Relaxed structures: CdHg2Zn3Te6

In CdHg2Zn3Te6, one Zn atom in 9 (site 3 of 3) was replaced by Al, Ga or Sb. All runs used one cell of 36 atoms, in which the atoms and the lattice relaxed.

CdHg2Zn3Te6 (P3m1), relaxed in LDA (VASP):
{"group": "P3m1", "cell": {"a": 4.393, "c": 21.687}, "sites": [["Cd", "1b", "1/3", "2/3", 0.1757], ["Hg", "1a", 0, 0, 0.9983], ["Hg", "1c", "2/3", "1/3", 0.8209], ["Te", "1a", 0, 0, 0.3802], ["Te", "1a", 0, 0, 0.8711], ["Te", "1b", "1/3", "2/3", 0.0483], ["Te", "1b", "1/3", "2/3", 0.5368], ["Te", "1c", "2/3", "1/3", 0.2242], ["Te", "1c", "2/3", "1/3", 0.6931], ["Zn", "1a", 0, 0, 0.5003], ["Zn", "1b", "1/3", "2/3", 0.6571], ["Zn", "1c", "2/3", "1/3", 0.344]]}

Al substituting for Zn (site 3 of 3) in CdHg2Zn3Te6 (P3m1), 1 in 9, relaxed in LDA (VASP):
{"group": "P31m", "cell": {"a": 7.66, "c": 21.623}, "sites": [["Al", "1a", 0, 0, 0.3462], ["Cd", "3c", 0, 0.3353, 0.1743], ["Hg", "1a", 0, 0, 0.8213], ["Hg", "2b", "1/3", "2/3", 0.8208], ["Hg", "3c", 0, 0.6629, 0.9977], ["Te", "1a", 0, 0, 0.2242], ["Te", "1a", 0, 0, 0.6925], ["Te", "2b", "1/3", "2/3", 0.2231], ["Te", "2b", "1/3", "2/3", 0.6925], ["Te", "3c", 0, 0.3301, 0.0474], ["Te", "3c", 0, 0.3336, 0.5366], ["Te", "3c", 0, 0.66, 0.3808], ["Te", "3c", 0, 0.6661, 0.8703], ["Zn", "2b", "1/3", "2/3", 0.3424], ["Zn", "3c", 0, 0.3331, 0.6587], ["Zn", "3c", 0, 0.667, 0.5035]]}

Ga substituting for Zn (site 3 of 3) in CdHg2Zn3Te6 (P3m1), 1 in 9, relaxed in LDA (VASP):
{"group": "P31m", "cell": {"a": 7.653, "c": 21.658}, "sites": [["Cd", "3c", 0, 0.3344, 0.1745], ["Ga", "1a", 0, 0, 0.347], ["Hg", "1a", 0, 0, 0.822], ["Hg", "2b", "1/3", "2/3", 0.8212], ["Hg", "3c", 0, 0.6652, 0.998], ["Te", "1a", 0, 0, 0.2234], ["Te", "1a", 0, 0, 0.6935], ["Te", "2b", "1/3", "2/3", 0.2229], ["Te", "2b", "1/3", "2/3", 0.6928], ["Te", "3c", 0, 0.3322, 0.0474], ["Te", "3c", 0, 0.3323, 0.537], ["Te", "3c", 0, 0.6537, 0.3809], ["Te", "3c", 0, 0.6661, 0.8706], ["Zn", "2b", "1/3", "2/3", 0.3424], ["Zn", "3c", 0, 0.3327, 0.6581], ["Zn", "3c", 0, 0.6652, 0.5021]]}
